Relaxed structures: Sr2GaP2O8F2

Biaxial strain was applied to Sr2GaP2O8F2 in the (001) plane. Positive strain is tensile. Indices refer to the conventional cell of the ordered crystal (P21/c). The atoms and the rest of the lattice relaxed, so that the only stress is the imposed one.

Sr2GaP2O8F2 (P21/c), relaxed in PBEsol:
{"group": "P2_1/c", "cell": {"a": 8.132, "b": 7.287, "c": 13.468, "beta": 106.68}, "sites": [["F", "4e", 0.1844, 0.6671, 0.6757], ["F", "4e", 0.365, 0.1197, 0.4224], ["Ga", "4e", 0.2755, 0.5098, 0.7891], ["O", "4e", 0.0558, 0.6577, 0.4498], ["O", "4e", 0.0916, 0.5611, 0.8539], ["O", "4e", 0.1309, 0.2028, 0.2353], ["O", "4e", 0.1704, 0.1029, 0.5843], ["O", "4e", 0.3081, 0.004, 0.8306], ["O", "4e", 0.376, 0.0265, 0.0669], ["O", "4e", 0.4301, 0.6978, 0.8711], ["O", "4e", 0.4747, 0.1012, 0.2581], ["P", "4e", 0.0435, 0.2004, 0.6307], ["P", "4e", 0.4757, 0.602, 0.3461], ["Sr", "4e", 0.1323, 0.169, 0.9221], ["Sr", "4e", 0.3309, 0.6708, 0.0529]]}

Sr2GaP2O8F2 (P21/c), relaxed in r2SCAN+D3(BJ)-ATM:
{"group": "P2_1/c", "cell": {"a": 8.13, "b": 7.271, "c": 13.448, "beta": 106.71}, "sites": [["F", "4e", 0.187, 0.6671, 0.6766], ["F", "4e", 0.3634, 0.1189, 0.4223], ["Ga", "4e", 0.2754, 0.5093, 0.7894], ["O", "4e", 0.0555, 0.659, 0.4495], ["O", "4e", 0.0904, 0.5627, 0.8524], ["O", "4e", 0.131, 0.2013, 0.2344], ["O", "4e", 0.1698, 0.1024, 0.5852], ["O", "4e", 0.3091, 0.0025, 0.8293], ["O", "4e", 0.3774, 0.0281, 0.0669], ["O", "4e", 0.4301, 0.6975, 0.8704], ["O", "4e", 0.4726, 0.1024, 0.2572], ["P", "4e", 0.0435, 0.2004, 0.6311], ["P", "4e", 0.4762, 0.6033, 0.3458], ["Sr", "4e", 0.1301, 0.1693, 0.9207], ["Sr", "4e", 0.3319, 0.6705, 0.0527]]}

Sr2GaP2O8F2 (P21/c), relaxed in HSE06:
{"group": "P2_1/c", "cell": {"a": 8.153, "b": 7.317, "c": 13.58, "beta": 106.7}, "sites": [["F", "4e", 0.1829, 0.6617, 0.6758], ["F", "4e", 0.3664, 0.1193, 0.42], ["Ga", "4e", 0.2706, 0.5059, 0.7882], ["O", "4e", 0.0544, 0.6588, 0.4472], ["O", "4e", 0.0929, 0.5633, 0.8535], ["O", "4e", 0.1312, 0.2064, 0.2349], ["O", "4e", 0.1671, 0.102, 0.5853], ["O", "4e", 0.3054, 0.5039, 0.3283], ["O", "4e", 0.3808, 0.0257, 0.0684], ["O", "4e", 0.4273, 0.7012, 0.8669], ["O", "4e", 0.4736, 0.0965, 0.2573], ["P", "4e", 0.0426, 0.1993, 0.6317], ["P", "4e", 0.4768, 0.6014, 0.3447], ["Sr", "4e", 0.1343, 0.1678, 0.9248], ["Sr", "4e", 0.327, 0.6705, 0.0541]]}

Sr2GaP2O8F2 (P21/c), -0.75% biaxial strain in the (001) plane, relaxed in r2SCAN:
{"group": "P2_1/c", "cell": {"a": 8.088, "b": 7.241, "c": 13.564, "beta": 106.49}, "sites": [["F", "4e", 0.1871, 0.6679, 0.6775], ["F", "4e", 0.3637, 0.1215, 0.421], ["Ga", "4e", 0.2749, 0.5087, 0.7893], ["O", "4e", 0.0554, 0.6591, 0.4493], ["O", "4e", 0.0911, 0.5612, 0.8533], ["O", "4e", 0.1294, 0.2013, 0.2335], ["O", "4e", 0.1709, 0.102, 0.5856], ["O", "4e", 0.3089, 0.0013, 0.8304], ["O", "4e", 0.3761, 0.029, 0.0674], ["O", "4e", 0.4313, 0.6953, 0.8704], ["O", "4e", 0.4726, 0.1028, 0.2565], ["P", "4e", 0.0435, 0.2003, 0.631], ["P", "4e", 0.4771, 0.6042, 0.3461], ["Sr", "4e", 0.1293, 0.17, 0.9208], ["Sr", "4e", 0.332, 0.6715, 0.0531]]}

Sr2GaP2O8F2 (P21/c), -0.75% biaxial strain in the (001) plane, relaxed in PBEsol:
{"group": "P2_1/c", "cell": {"a": 8.07, "b": 7.232, "c": 13.547, "beta": 106.54}, "sites": [["F", "4e", 0.1844, 0.668, 0.6766], ["F", "4e", 0.3657, 0.123, 0.4217], ["Ga", "4e", 0.2753, 0.5088, 0.7892], ["O", "4e", 0.0557, 0.6577, 0.4494], ["O", "4e", 0.0917, 0.5579, 0.8549], ["O", "4e", 0.1301, 0.2041, 0.2348], ["O", "4e", 0.1724, 0.1024, 0.5844], ["O", "4e", 0.3054, 0.0017, 0.8307], ["O", "4e", 0.3759, 0.0259, 0.0676], ["O", "4e", 0.431, 0.6955, 0.8716], ["O", "4e", 0.4753, 0.102, 0.2577], ["P", "4e", 0.0439, 0.1994, 0.6307], ["P", "4e", 0.4755, 0.6026, 0.3461], ["Sr", "4e", 0.1311, 0.1702, 0.9223], ["Sr", "4e", 0.3309, 0.6717, 0.0529]]}

Sr2GaP2O8F2 (P21/c), -0.75% biaxial strain in the (001) plane, relaxed in r2SCAN+D3(BJ)-ATM:
{"group": "P2_1/c", "cell": {"a": 8.068, "b": 7.218, "c": 13.526, "beta": 106.56}, "sites": [["F", "4e", 0.1873, 0.6684, 0.6777], ["F", "4e", 0.364, 0.1219, 0.4216], ["Ga", "4e", 0.2753, 0.5085, 0.7896], ["O", "4e", 0.0554, 0.659, 0.4491], ["O", "4e", 0.0904, 0.5595, 0.8534], ["O", "4e", 0.1301, 0.2023, 0.2339], ["O", "4e", 0.172, 0.102, 0.5854], ["O", "4e", 0.3077, 0.0017, 0.8299], ["O", "4e", 0.3764, 0.028, 0.0675], ["O", "4e", 0.4308, 0.6955, 0.871], ["O", "4e", 0.4732, 0.1033, 0.2568], ["P", "4e", 0.044, 0.1995, 0.631], ["P", "4e", 0.4764, 0.6039, 0.3459], ["Sr", "4e", 0.1286, 0.1706, 0.9208], ["Sr", "4e", 0.332, 0.6715, 0.0528]]}

Sr2GaP2O8F2 (P21/c), -0.75% biaxial strain in the (001) plane, relaxed in HSE06:
{"group": "P2_1/c", "cell": {"a": 8.092, "b": 7.262, "c": 13.662, "beta": 106.55}, "sites": [["F", "4e", 0.1831, 0.6631, 0.6767], ["F", "4e", 0.367, 0.123, 0.4191], ["Ga", "4e", 0.2705, 0.5053, 0.7882], ["O", "4e", 0.0547, 0.6589, 0.4472], ["O", "4e", 0.093, 0.5605, 0.8544], ["O", "4e", 0.13, 0.2068, 0.234], ["O", "4e", 0.169, 0.1015, 0.5855], ["O", "4e", 0.3038, 0.5052, 0.3288], ["O", "4e", 0.3804, 0.0258, 0.069], ["O", "4e", 0.4286, 0.6983, 0.8674], ["O", "4e", 0.474, 0.0977, 0.2567], ["P", "4e", 0.0429, 0.1986, 0.6315], ["P", "4e", 0.4767, 0.6025, 0.3448], ["Sr", "4e", 0.1332, 0.169, 0.9247], ["Sr", "4e", 0.3274, 0.6717, 0.0544]]}

Sr2GaP2O8F2 (P21/c), +0.75% biaxial strain in the (001) plane, relaxed in r2SCAN:
{"group": "P2_1/c", "cell": {"a": 8.21, "b": 7.35, "c": 13.412, "beta": 106.78}, "sites": [["F", "4e", 0.1869, 0.6654, 0.6754], ["F", "4e", 0.3623, 0.1157, 0.4223], ["Ga", "4e", 0.2751, 0.5103, 0.789], ["O", "4e", 0.0557, 0.659, 0.45], ["O", "4e", 0.091, 0.5675, 0.8513], ["O", "4e", 0.1311, 0.1993, 0.2345], ["O", "4e", 0.1667, 0.1032, 0.5852], ["O", "4e", 0.3122, 0.0033, 0.8293], ["O", "4e", 0.3777, 0.0298, 0.0662], ["O", "4e", 0.4297, 0.6991, 0.8693], ["O", "4e", 0.4716, 0.1013, 0.2573], ["P", "4e", 0.0425, 0.2022, 0.6313], ["P", "4e", 0.4768, 0.6033, 0.3459], ["Sr", "4e", 0.132, 0.1672, 0.9206], ["Sr", "4e", 0.3316, 0.6696, 0.053]]}

Sr2GaP2O8F2 (P21/c), +0.75% biaxial strain in the (001) plane, relaxed in PBEsol:
{"group": "P2_1/c", "cell": {"a": 8.192, "b": 7.341, "c": 13.391, "beta": 106.82}, "sites": [["F", "4e", 0.1843, 0.6659, 0.6746], ["F", "4e", 0.3644, 0.1168, 0.423], ["Ga", "4e", 0.2756, 0.5106, 0.789], ["O", "4e", 0.0559, 0.6574, 0.45], ["O", "4e", 0.0918, 0.5646, 0.8531], ["O", "4e", 0.1316, 0.2016, 0.2358], ["O", "4e", 0.1683, 0.1038, 0.5841], ["O", "4e", 0.309, 0.0042, 0.8298], ["O", "4e", 0.3772, 0.0264, 0.0664], ["O", "4e", 0.4294, 0.6997, 0.8706], ["O", "4e", 0.4743, 0.1002, 0.2586], ["P", "4e", 0.0429, 0.2016, 0.6309], ["P", "4e", 0.4754, 0.6013, 0.3459], ["Sr", "4e", 0.1339, 0.1675, 0.9221], ["Sr", "4e", 0.3305, 0.6697, 0.0527]]}

Sr2GaP2O8F2 (P21/c), +0.75% biaxial strain in the (001) plane, relaxed in r2SCAN+D3(BJ)-ATM:
{"group": "P2_1/c", "cell": {"a": 8.19, "b": 7.327, "c": 13.378, "beta": 106.85}, "sites": [["F", "4e", 0.187, 0.666, 0.6756], ["F", "4e", 0.3627, 0.1162, 0.4228], ["Ga", "4e", 0.2755, 0.5101, 0.7893], ["O", "4e", 0.0556, 0.659, 0.4499], ["O", "4e", 0.0902, 0.5658, 0.8513], ["O", "4e", 0.1319, 0.2002, 0.2347], ["O", "4e", 0.1677, 0.103, 0.5849], ["O", "4e", 0.3112, 0.0037, 0.8292], ["O", "4e", 0.3778, 0.0288, 0.0663], ["O", "4e", 0.4294, 0.6992, 0.8699], ["O", "4e", 0.4721, 0.1016, 0.2576], ["P", "4e", 0.043, 0.2014, 0.6312], ["P", "4e", 0.4763, 0.6029, 0.3457], ["Sr", "4e", 0.1313, 0.1679, 0.9205], ["Sr", "4e", 0.3318, 0.6698, 0.0528]]}

Sr2GaP2O8F2 (P21/c), +0.75% biaxial strain in the (001) plane, relaxed in HSE06:
{"group": "P2_1/c", "cell": {"a": 8.214, "b": 7.372, "c": 13.503, "beta": 106.84}, "sites": [["F", "4e", 0.1831, 0.6603, 0.6749], ["F", "4e", 0.3657, 0.1163, 0.4208], ["Ga", "4e", 0.2706, 0.5064, 0.7881], ["O", "4e", 0.0544, 0.6585, 0.4475], ["O", "4e", 0.0931, 0.5668, 0.8528], ["O", "4e", 0.1316, 0.2053, 0.2355], ["O", "4e", 0.165, 0.1028, 0.5852], ["O", "4e", 0.3068, 0.5034, 0.3276], ["O", "4e", 0.3815, 0.0258, 0.0679], ["O", "4e", 0.4268, 0.7031, 0.8664], ["O", "4e", 0.473, 0.0959, 0.2578], ["P", "4e", 0.0421, 0.2005, 0.6319], ["P", "4e", 0.4768, 0.6008, 0.3445], ["Sr", "4e", 0.1357, 0.1662, 0.9247], ["Sr", "4e", 0.3265, 0.6691, 0.054]]}

Sr2GaP2O8F2 (P21/c), +1.5% biaxial strain in the (001) plane, relaxed in r2SCAN:
{"group": "P2_1/c", "cell": {"a": 8.271, "b": 7.405, "c": 13.341, "beta": 106.9}, "sites": [["F", "4e", 0.1871, 0.6641, 0.6743], ["F", "4e", 0.3615, 0.1129, 0.4228], ["Ga", "4e", 0.2752, 0.511, 0.7889], ["O", "4e", 0.056, 0.6589, 0.4503], ["O", "4e", 0.0908, 0.5708, 0.8501], ["O", "4e", 0.1318, 0.1981, 0.2349], ["O", "4e", 0.1646, 0.1041, 0.585], ["O", "4e", 0.3141, 0.0042, 0.8289], ["O", "4e", 0.3783, 0.0307, 0.0656], ["O", "4e", 0.4289, 0.7007, 0.8688], ["O", "4e", 0.471, 0.1008, 0.2577], ["P", "4e", 0.0419, 0.2034, 0.6314], ["P", "4e", 0.4768, 0.603, 0.3458], ["Sr", "4e", 0.1332, 0.1658, 0.9204], ["Sr", "4e", 0.3314, 0.6687, 0.0529]]}

Sr2GaP2O8F2 (P21/c), +1.5% biaxial strain in the (001) plane, relaxed in PBEsol:
{"group": "P2_1/c", "cell": {"a": 8.253, "b": 7.396, "c": 13.317, "beta": 106.93}, "sites": [["F", "4e", 0.1846, 0.6648, 0.6737], ["F", "4e", 0.3635, 0.1137, 0.4237], ["Ga", "4e", 0.2757, 0.5115, 0.7888], ["O", "4e", 0.0561, 0.6571, 0.4503], ["O", "4e", 0.0917, 0.5681, 0.852], ["O", "4e", 0.1322, 0.2002, 0.2363], ["O", "4e", 0.1661, 0.1048, 0.5839], ["O", "4e", 0.3111, 0.0056, 0.8295], ["O", "4e", 0.3776, 0.0272, 0.0658], ["O", "4e", 0.4286, 0.7016, 0.8701], ["O", "4e", 0.4737, 0.0995, 0.259], ["P", "4e", 0.0423, 0.2029, 0.6311], ["P", "4e", 0.4755, 0.6009, 0.3459], ["Sr", "4e", 0.135, 0.1661, 0.922], ["Sr", "4e", 0.3302, 0.6687, 0.0525]]}

Sr2GaP2O8F2 (P21/c), +1.5% biaxial strain in the (001) plane, relaxed in r2SCAN+D3(BJ)-ATM:
{"group": "P2_1/c", "cell": {"a": 8.251, "b": 7.381, "c": 13.306, "beta": 106.98}, "sites": [["F", "4e", 0.1871, 0.6648, 0.6745], ["F", "4e", 0.3619, 0.1134, 0.4233], ["Ga", "4e", 0.2756, 0.5109, 0.7891], ["O", "4e", 0.0559, 0.6589, 0.4502], ["O", "4e", 0.0901, 0.5691, 0.8502], ["O", "4e", 0.1326, 0.199, 0.2352], ["O", "4e", 0.1655, 0.1037, 0.5847], ["O", "4e", 0.3132, 0.0047, 0.8288], ["O", "4e", 0.3783, 0.0296, 0.0656], ["O", "4e", 0.4286, 0.7009, 0.8693], ["O", "4e", 0.4716, 0.101, 0.258], ["P", "4e", 0.0425, 0.2025, 0.6313], ["P", "4e", 0.4763, 0.6026, 0.3457], ["Sr", "4e", 0.1324, 0.1665, 0.9204], ["Sr", "4e", 0.3315, 0.669, 0.0527]]}

Sr2GaP2O8F2 (P21/c), +1.5% biaxial strain in the (001) plane, relaxed in HSE06:
{"group": "P2_1/c", "cell": {"a": 8.275, "b": 7.427, "c": 13.428, "beta": 106.94}, "sites": [["F", "4e", 0.1834, 0.6591, 0.674], ["F", "4e", 0.3647, 0.1131, 0.4215], ["Ga", "4e", 0.2706, 0.5069, 0.7879], ["O", "4e", 0.0546, 0.6581, 0.4477], ["O", "4e", 0.0932, 0.5702, 0.8519], ["O", "4e", 0.132, 0.2042, 0.2361], ["O", "4e", 0.1628, 0.1039, 0.585], ["O", "4e", 0.3086, 0.5026, 0.3271], ["O", "4e", 0.382, 0.0264, 0.0674], ["O", "4e", 0.4261, 0.705, 0.8659], ["O", "4e", 0.4725, 0.0953, 0.2583], ["P", "4e", 0.0415, 0.2018, 0.6321], ["P", "4e", 0.4769, 0.6003, 0.3444], ["Sr", "4e", 0.1368, 0.1647, 0.9247], ["Sr", "4e", 0.3259, 0.6678, 0.0538]]}

Sr2GaP2O8F2 (P21/c), +1.5% biaxial strain in the (001) plane, other dimensions held, relaxed in r2SCAN:
{"group": "P2_1/c", "cell": {"a": 8.271, "b": 7.405, "c": 13.504, "beta": 106.88}, "sites": [["F", "4e", 0.1869, 0.6641, 0.6749], ["F", "4e", 0.3617, 0.1138, 0.421], ["Ga", "4e", 0.2747, 0.5111, 0.7886], ["O", "4e", 0.0558, 0.6594, 0.4499], ["O", "4e", 0.0916, 0.5711, 0.8503], ["O", "4e", 0.1308, 0.1977, 0.2339], ["O", "4e", 0.1644, 0.1032, 0.5861], ["O", "4e", 0.3162, 0.0051, 0.8307], ["O", "4e", 0.3766, 0.0327, 0.0663], ["O", "4e", 0.4293, 0.7, 0.8678], ["O", "4e", 0.4709, 0.0998, 0.2568], ["P", "4e", 0.0417, 0.2035, 0.6316], ["P", "4e", 0.4779, 0.6035, 0.3458], ["Sr", "4e", 0.1333, 0.1662, 0.9207], ["Sr", "4e", 0.3314, 0.6695, 0.0539]]}

Sr2GaP2O8F2 (P21/c), +1.5% biaxial strain in the (001) plane, other dimensions held, relaxed in PBEsol:
{"group": "P2_1/c", "cell": {"a": 8.253, "b": 7.396, "c": 13.485, "beta": 106.92}, "sites": [["F", "4e", 0.1842, 0.6643, 0.6742], ["F", "4e", 0.3638, 0.1153, 0.4217], ["Ga", "4e", 0.2752, 0.5112, 0.7885], ["O", "4e", 0.0561, 0.6576, 0.4501], ["O", "4e", 0.0928, 0.5683, 0.8524], ["O", "4e", 0.1311, 0.2001, 0.2353], ["O", "4e", 0.1657, 0.104, 0.5848], ["O", "4e", 0.3121, 0.0053, 0.8307], ["O", "4e", 0.3768, 0.0288, 0.0665], ["O", "4e", 0.4291, 0.7005, 0.869], ["O", "4e", 0.4736, 0.0988, 0.258], ["P", "4e", 0.0418, 0.203, 0.6311], ["P", "4e", 0.4762, 0.6017, 0.3458], ["Sr", "4e", 0.1355, 0.1662, 0.9224], ["Sr", "4e", 0.3301, 0.6695, 0.0537]]}

Sr2GaP2O8F2 (P21/c), +1.5% biaxial strain in the (001) plane, other dimensions held, relaxed in r2SCAN+D3(BJ)-ATM:
{"group": "P2_1/c", "cell": {"a": 8.251, "b": 7.381, "c": 13.464, "beta": 106.95}, "sites": [["F", "4e", 0.1869, 0.6648, 0.6751], ["F", "4e", 0.362, 0.114, 0.4217], ["Ga", "4e", 0.2752, 0.511, 0.7889], ["O", "4e", 0.0556, 0.6593, 0.4498], ["O", "4e", 0.0908, 0.5695, 0.8504], ["O", "4e", 0.1317, 0.1986, 0.2343], ["O", "4e", 0.1654, 0.1029, 0.5857], ["O", "4e", 0.3152, 0.0058, 0.8305], ["O", "4e", 0.3767, 0.0316, 0.0664], ["O", "4e", 0.429, 0.7002, 0.8684], ["O", "4e", 0.4715, 0.1002, 0.2571], ["P", "4e", 0.0423, 0.2027, 0.6315], ["P", "4e", 0.4773, 0.6031, 0.3457], ["Sr", "4e", 0.1325, 0.167, 0.9206], ["Sr", "4e", 0.3315, 0.6695, 0.0534]]}

Sr2GaP2O8F2 (P21/c), +1.5% biaxial strain in the (001) plane, other dimensions held, relaxed in HSE06:
{"group": "P2_1/c", "cell": {"a": 8.275, "b": 7.427, "c": 13.598, "beta": 106.94}, "sites": [["F", "4e", 0.1828, 0.659, 0.6746], ["F", "4e", 0.365, 0.1151, 0.4193], ["Ga", "4e", 0.2698, 0.5068, 0.7876], ["O", "4e", 0.0549, 0.6589, 0.4478], ["O", "4e", 0.0942, 0.5704, 0.8522], ["O", "4e", 0.1304, 0.2033, 0.2347], ["O", "4e", 0.1625, 0.1032, 0.5859], ["O", "4e", 0.31, 0.5026, 0.3283], ["O", "4e", 0.381, 0.028, 0.068], ["O", "4e", 0.427, 0.7038, 0.8648], ["O", "4e", 0.4719, 0.0947, 0.2572], ["P", "4e", 0.0408, 0.2019, 0.632], ["P", "4e", 0.4777, 0.6011, 0.3444], ["Sr", "4e", 0.1373, 0.1644, 0.925], ["Sr", "4e", 0.3258, 0.6685, 0.0555]]}
